Relaxed structures: GeSn2N4

Hydrostatic pressure was applied to GeSn2N4. The atoms and the lattice relaxed at each pressure.

GeSn2N4 (I-42d), at 4 GPa, relaxed in PBE:
{"group": "I-42d", "cell": {"a": 7.279, "c": 6.777}, "sites": [["Ge", "4a", 0, 0, 0], ["N", "16e", 0.0325, 0.7295, 0.368], ["Sn", "8d", 0.1914, 0.75, 0.625]]}

GeSn2N4 (I-42d), at 8 GPa, relaxed in PBE:
{"group": "I-42d", "cell": {"a": 7.227, "c": 6.672}, "sites": [["Ge", "4a", 0, 0, 0], ["N", "16e", 0.0368, 0.732, 0.3649], ["Sn", "8d", 0.1962, 0.75, 0.625]]}

GeSn2N4 (I-42d), at 16 GPa, relaxed in PBE:
{"group": "I-42d", "cell": {"a": 7.123, "c": 6.557}, "sites": [["Ge", "4a", 0, 0, 0], ["N", "16e", 0.0398, 0.7364, 0.3608], ["Sn", "8d", 0.1972, 0.75, 0.625]]}
